Relaxed structures: Sr2IrGe

Films of Sr2IrGe were cut with (010) or (110) faces. Each has the bulk's composition, and bare surfaces. Indices refer to the conventional cell of the ordered crystal (Amm2). The in-plane lattice was held at the bulk's, and all atoms relaxed.

The (010) surface of Sr2IrGe (Amm2), 11.8 Å film, relaxed in r2SCAN:
20
Lattice="10.8204 0 0 0 4.3525 0 0 0 22.4051" pbc="T T F"
Sr 5.724 0 6.409
Ge 9.586 2.176 6.392
Sr 2.126 2.176 6.529
Ir 8.677 0 6.757
Ir 3.313 0 8.606
Ge 4.383 2.176 8.712
Sr 10.768 0 8.86
Sr 7.697 2.176 8.922
Sr 5.37 0 11.203
Ir 8.763 0 11.203
Sr 2.312 2.176 11.203
Ge 9.861 2.176 11.203
Sr 10.768 0 13.545
Sr 7.697 2.176 13.483
Ge 4.383 2.176 13.693
Ir 3.313 0 13.799
Ir 8.677 0 15.648
Sr 2.126 2.176 15.876
Sr 5.724 0 15.996
Ge 9.586 2.176 16.013

The (010) surface of Sr2IrGe (Amm2), 11.8 Å film, relaxed in PBEsol:
20
Lattice="10.804 0 0 0 4.2977 0 0 0 22.4051" pbc="T T F"
Sr 5.699 0 6.524
Ge 9.568 2.149 6.468
Sr 2.137 2.149 6.632
Ir 8.629 0 6.859
Ir 3.29 0 8.656
Ge 4.408 2.149 8.764
Sr 10.756 0 8.895
Sr 7.683 2.149 8.982
Sr 5.366 0 11.203
Ir 8.748 0 11.203
Sr 2.321 2.149 11.203
Ge 9.876 2.149 11.203
Sr 7.683 2.149 13.423
Sr 10.756 0 13.51
Ge 4.408 2.149 13.641
Ir 3.29 0 13.749
Ir 8.629 0 15.546
Sr 2.137 2.149 15.774
Sr 5.699 0 15.881
Ge 9.568 2.149 15.937

The (110) surface of Sr2IrGe (Amm2), 9.5 Å film, relaxed in r2SCAN:
24
Lattice="10.8204 0 0 0 6.4656 0 0 0 20.9193" pbc="T T F"
Sr 7.677 1.418 6.466
Sr 5.348 4.666 6.467
Ge 4.37 1.547 6.583
Ir 8.405 4.676 6.774
Sr 0.001 3.039 7.746
Ge 9.794 6.163 8.019
Ir 3.383 3.012 8.147
Sr 2.29 6.263 8.182
Ir 8.801 1.186 9.591
Sr 7.703 4.402 9.642
Sr 5.47 1.182 9.679
Ge 4.45 4.436 9.729
Ge 9.86 2.599 11.191
Sr 0.059 5.853 11.24
Sr 2.292 2.634 11.277
Ir 3.39 5.849 11.328
Sr 7.7 0.772 12.737
Ir 8.793 4.024 12.772
Ge 4.384 0.873 12.9
Sr 5.411 3.997 13.173
Ir 2.994 2.36 14.146
Ge 9.78 5.489 14.336
Sr 10.758 2.369 14.453
Sr 2.267 5.618 14.453

The (110) surface of Sr2IrGe (Amm2), 9.5 Å film, relaxed in PBEsol:
24
Lattice="10.804 0 0 0 6.3614 0 0 0 20.9193" pbc="T T F"
Sr 7.668 1.352 6.53
Sr 5.351 4.556 6.545
Ge 4.375 1.466 6.611
Ir 8.368 4.537 6.853
Sr 10.789 2.944 7.804
Ge 9.797 6.022 8.047
Ir 3.367 2.925 8.17
Sr 2.297 6.123 8.224
Ir 8.776 1.162 9.592
Sr 5.457 1.161 9.681
Ge 4.461 4.345 9.743
Sr 7.687 4.335 9.688
Sr 2.285 2.587 11.231
Ge 9.863 2.577 11.176
Sr 0.055 5.762 11.238
Ir 3.374 5.76 11.327
Sr 7.699 0.799 12.696
Ir 8.769 3.997 12.75
Ge 4.395 0.9 12.873
Sr 5.387 3.978 13.115
Ir 2.966 2.385 14.067
Ge 9.777 5.456 14.308
Sr 10.753 2.367 14.375
Sr 2.266 5.571 14.39
